Computed properties of HfTiZn4Al6 (I-42m)

HfTiZn4Al6 was modelled from HfGa2Al3 (P-4m2) by replacing 50% of the Hf by Ti in an ordered pattern, then replacing Ga by Zn.

How was it computed?
The geometry is from r2SCAN (our DFT code, 500 eV cutoff) under symmetry constraints. Values from the hybrid HSE06 (our DFT code) and PBEsol (our DFT code) follow a separate relaxation.

Computing times, on virtual CPUs of a shared AMD EPYC server
Method | k-points | One run
r2SCAN (our DFT code) | 6×6×6 | 84 s on 1 CPU
r2SCAN (VASP) | 6×6×6 | not given
PBEsol (our DFT code) | 6×6×6 | 44 s on 1 CPU
v2-sregTM (VASP) | 6×6×6 | not given
r2SCAN+D3(BJ)-ATM (our DFT code) | 6×6×6 | 59 s on 1 CPU
HSE06 (our DFT code) | 6×6×6 | 2.1 min on 8 CPUs
PBEsol+DMFT (w2dynamics) | 6×6×6 | not given
One run is the wall time to compute the 12-atom cell from scratch, at fixed geometry with those k-points, plus any analysis of its bands, orbitals and charges, which differs between methods. DMFT's k-points and times are for primitive cells, which can have fewer atoms, and one run covers its bands and all the iterations of its loop.

A machine-learned potential finds that this structure, once disturbed, distorts and gains at least 83 meV per atom. HSE06 tends to make a metal's bands too wide and its moments too large, so a GGA is often nearer to measurement. The density of states is a broadened average over interpolated bands, and can be 20% or more from the value at the Fermi level itself.

Where are the atoms?
data_HfTiZn4Al6
_symmetry_space_group_name_H-M 'I-42m'
_symmetry_Int_Tables_number 121
_cell_length_a 5.549
_cell_length_b 5.549
_cell_length_c 13.062
_cell_angle_alpha 90
_cell_angle_beta 90
_cell_angle_gamma 90
loop_
_atom_site_label
_atom_site_fract_x
_atom_site_fract_y
_atom_site_fract_z
Al1 0 0.5 0
Al2 0.2524 0.2524 0.339
Zn1 0.2464 0.2464 0.1459
Ti1 0 0 0
Hf1 0 0 0.5

What does the calculation predict?
Formation energy (eV/atom): r2SCAN gives −0.127, HSE06 gives −0.106, PBEsol gives −0.124
Volume per atom (Å³): r2SCAN gives 16.76, HSE06 gives 17.10, PBEsol gives 16.53
Density of states within 0.4 eV of E_F (states/eV per atom): r2SCAN gives 0.39, HSE06 gives 0.34, PBEsol gives 0.43
Highest phonon at Γ (cm⁻¹): PBEsol gives 354

It has no band gap in r2SCAN. It has none in HSE06 either. Dynamical mean-field theory (PBEsol+DMFT in w2dynamics; U = 3.7 eV and J = 0.57 eV on Ti d) describes the paramagnet at 600 K. Such results depend on U and J. The paramagnet is a Fermi liquid. It has a mass enhancement of 1.1 and no large unscreened d moment.

What is known of its stability?
At 0 K, PBEsol finds no imaginary vibration at the zone centre, though the machine-learned potential PET-MAD-S 1.6 finds it unstable against strain.